Cubic CuNi11Al4 from first principles

CuNi11Al4 was derived from Cu3Al (Fm-3m) by replacing 91.7% of the Cu by Ni in an ordered pattern.

How was it computed?
We optimised the atoms and lattice with plane-wave PBE, keeping the symmetry. For comparison we relaxed it with the machine-learned potential PET-OMat-S and r2SCAN.

Computing times, on virtual CPUs of a shared Intel Xeon (Granite Rapids) server
Method | k-points | One run
PBE | 6×6×6 | 71 s on 1 CPU
r2SCAN | 6×6×6 | 68 s on 1 CPU
PET-OMat-S | n/a | under 1 s on 1 CPU
One run is the wall time to compute the 16-atom cell from scratch, at fixed geometry with those k-points, plus any analysis of its bands, orbitals and charges, which differs between methods.

The density of states is a broadened average over interpolated bands, and can be 20% or more from the value at the Fermi level itself. The properties listed below are for a state with no moment on Ni.

Where are the atoms?
data_CuNi11Al4
_symmetry_space_group_name_H-M 'Pm-3m'
_symmetry_Int_Tables_number 221
_cell_length_a 5.683
_cell_length_b 5.683
_cell_length_c 5.683
_cell_angle_alpha 90
_cell_angle_beta 90
_cell_angle_gamma 90
loop_
_atom_site_label
_atom_site_fract_x
_atom_site_fract_y
_atom_site_fract_z
Al1 0 0 0.5
Al2 0.5 0.5 0.5
Ni1 0 0.5 0.5
Cu1 0 0 0
Ni2 0.2518 0.2518 0.2518

What is known of its stability?
At 0 K, PET-OMat-S finds it unstable against strain. Its PBE energy of mixing from Cu3Al and Ni3Al in the Fm-3m structure is −16 meV/atom.

What does the calculation predict?
Formation energy (eV/atom): PBE gives −0.375, PET-OMat-S gives −0.378, r2SCAN gives −0.356
Volume per atom (Å³): PBE gives 11.47, PET-OMat-S gives 11.36, r2SCAN gives 11.06
Density of states within 0.4 eV of E_F (states/eV per atom): PBE gives 0.84, r2SCAN gives 0.75

It has no band gap in PBE, and the states at the Fermi level are mainly Ni d. The force field EAM disagrees on the volume per atom, giving 12.40 Å³.